Relaxed structures: Mg2Cd3Te5

Films of Mg2Cd3Te5 with (100) faces were cut to different thicknesses. Each has the bulk's composition, and bare surfaces. Indices refer to the conventional cell of the ordered crystal (I-4m2). On the cubic axes of the simpler crystal in which Mg and Cd aren't told apart, (100) is of the type {110}. The in-plane lattice was held at the bulk's, and all atoms relaxed.

The (100) surface of Mg2Cd3Te5 (I-4m2), 4.6 Å film, relaxed in r2SCAN (VASP):
20
Lattice="4.621 0 0 0 32.4361 0 0 0 15.2954" pbc="T T F"
Te 0 4.527 6.232
Te 0 30.555 6.225
Te 0 11.175 6.297
Te 0 17.614 6.255
Te 0 24.043 6.265
Mg 2.311 3.481 7.285
Cd 2.311 10.008 7.333
Cd 2.311 16.48 7.335
Mg 2.311 29.497 7.268
Cd 2.311 22.909 7.353
Cd 0 6.691 7.942
Cd 0 0.262 7.961
Mg 0 13.279 8.027
Mg 0 19.699 8.011
Cd 0 26.226 7.963
Te 2.311 1.396 9.04
Te 2.311 7.825 9.03
Te 2.311 27.393 8.999
Te 2.311 14.337 9.07
Te 2.311 20.745 9.064

The (100) surface of Mg2Cd3Te5 (I-4m2), 4.6 Å film, relaxed in PBEsol (VASP):
20
Lattice="4.5907 0 0 0 32.1596 0 0 0 15.2954" pbc="T T F"
Te 0 4.502 6.222
Te 0 17.443 6.235
Te 0 30.315 6.208
Te 0 11.063 6.286
Te 0 23.836 6.266
Mg 2.295 3.456 7.31
Cd 2.295 9.918 7.334
Cd 2.295 16.34 7.336
Cd 2.295 22.707 7.348
Mg 2.295 29.258 7.289
Cd 0 6.627 7.947
Cd 0 0.26 7.959
Mg 0 13.178 8.007
Mg 0 19.536 7.985
Cd 0 25.998 7.962
Te 2.295 7.756 9.029
Te 2.295 27.143 9.009
Te 2.295 1.363 9.06
Te 2.295 14.235 9.087
Te 2.295 20.582 9.074

The (100) surface of Mg2Cd3Te5 (I-4m2), 6.9 Å film, relaxed in r2SCAN (VASP):
30
Lattice="4.621 0 0 0 32.4361 0 0 0 17.5908" pbc="T T F"
Te 0 4.732 6.281
Te 0 24.402 6.294
Te 0 30.797 6.281
Te 0 11.332 6.351
Te 0 17.885 6.355
Mg 2.311 3.419 6.895
Mg 2.311 29.489 6.901
Cd 2.311 9.945 7.011
Cd 2.311 16.501 7.019
Cd 2.311 23.027 6.979
Te 2.311 1.417 8.795
Cd 0 6.062 8.795
Te 2.311 7.784 8.795
Mg 0 12.697 8.795
Te 2.311 14.331 8.795
Mg 0 19.257 8.795
Te 2.311 20.893 8.795
Cd 0 25.758 8.795
Te 2.311 27.481 8.795
Cd 0 32.134 8.795
Cd 2.311 9.945 10.58
Cd 2.311 16.501 10.571
Cd 2.311 23.027 10.612
Mg 2.311 3.419 10.696
Mg 2.311 29.489 10.69
Te 0 11.332 11.24
Te 0 17.885 11.236
Te 0 4.732 11.31
Te 0 24.402 11.297
Te 0 30.797 11.31

The (100) surface of Mg2Cd3Te5 (I-4m2), 6.9 Å film, relaxed in PBEsol (VASP):
30
Lattice="4.5907 0 0 0 32.1596 0 0 0 17.5908" pbc="T T F"
Te 0 4.736 6.287
Te 0 11.227 6.344
Te 0 17.726 6.345
Te 0 24.193 6.306
Te 0 30.562 6.285
Mg 2.295 3.406 6.928
Mg 2.295 29.24 6.932
Cd 2.295 9.863 7.038
Cd 2.295 16.366 7.044
Cd 2.295 22.835 7.008
Te 2.295 1.376 8.795
Cd 0 6.013 8.795
Te 2.295 7.711 8.795
Mg 0 12.561 8.795
Te 2.295 14.207 8.795
Mg 0 19.064 8.795
Te 2.295 20.709 8.795
Cd 0 25.512 8.795
Te 2.295 27.206 8.795
Cd 0 31.842 8.795
Cd 2.295 16.366 10.547
Cd 2.295 9.863 10.553
Cd 2.295 22.835 10.583
Mg 2.295 3.406 10.663
Mg 2.295 29.24 10.659
Te 0 11.227 11.247
Te 0 17.726 11.245
Te 0 4.736 11.303
Te 0 24.193 11.284
Te 0 30.562 11.306

The (100) surface of Mg2Cd3Te5 (I-4m2), 9.2 Å film, relaxed in r2SCAN (VASP):
40
Lattice="4.621 0 0 0 32.4361 0 0 0 19.8862" pbc="T T F"
Te 0 4.737 6.239
Te 0 11.355 6.231
Te 0 17.864 6.238
Te 0 24.35 6.25
Te 0 30.767 6.297
Mg 2.311 3.53 7.074
Cd 2.311 10.066 7.074
Cd 2.311 16.571 7.075
Cd 2.311 23.056 7.108
Mg 2.311 29.546 7.119
Cd 0 6.278 8.579
Mg 0 12.825 8.572
Mg 0 19.318 8.59
Cd 0 25.81 8.647
Cd 0 32.273 8.664
Te 2.311 14.409 8.834
Te 2.311 1.508 8.942
Te 2.311 7.934 8.868
Te 2.311 20.901 8.873
Te 2.311 27.481 8.94
Te 0 11.263 10.946
Te 0 17.726 10.944
Te 0 4.683 11.013
Te 0 24.152 11.018
Te 0 30.627 11.052
Cd 2.311 9.592 11.239
Cd 2.311 16.055 11.222
Mg 2.311 3.1 11.296
Cd 2.311 22.496 11.307
Mg 2.311 29.043 11.314
Cd 0 0.353 12.811
Cd 0 6.838 12.778
Mg 0 13.328 12.767
Mg 0 19.748 12.813
Cd 0 26.284 12.813
Te 2.311 1.646 13.648
Te 2.311 8.132 13.636
Te 2.311 14.549 13.589
Te 2.311 20.955 13.647
Te 2.311 27.573 13.655

The (100) surface of Mg2Cd3Te5 (I-4m2), 9.2 Å film, relaxed in PBEsol (VASP):
40
Lattice="4.5907 0 0 0 32.1596 0 0 0 19.8862" pbc="T T F"
Te 0 4.743 6.24
Te 0 11.243 6.225
Te 0 17.681 6.245
Te 0 24.125 6.278
Te 0 30.529 6.291
Mg 2.295 3.546 7.135
Cd 2.295 9.983 7.102
Cd 2.295 16.422 7.126
Cd 2.295 22.854 7.154
Mg 2.295 29.325 7.181
Cd 0 6.242 8.577
Mg 0 12.695 8.571
Mg 0 19.137 8.588
Cd 0 32.001 8.647
Cd 0 25.58 8.65
Te 2.295 7.869 8.883
Te 2.295 14.283 8.879
Te 2.295 20.723 8.914
Te 2.295 1.478 8.952
Te 2.295 27.218 8.954
Te 0 11.138 10.932
Te 0 17.558 10.934
Te 0 4.643 10.972
Te 0 23.949 11.003
Te 0 30.363 11.007
Cd 2.295 9.5 11.236
Cd 2.295 15.921 11.239
Mg 2.295 3.057 11.298
Cd 2.295 22.322 11.309
Mg 2.295 28.775 11.316
Cd 0 6.774 12.732
Mg 0 13.245 12.705
Cd 0 0.342 12.76
Mg 0 19.626 12.752
Cd 0 26.063 12.784
Te 2.295 1.601 13.641
Te 2.295 8.045 13.608
Te 2.295 14.449 13.595
Te 2.295 20.823 13.646
Te 2.295 27.323 13.661
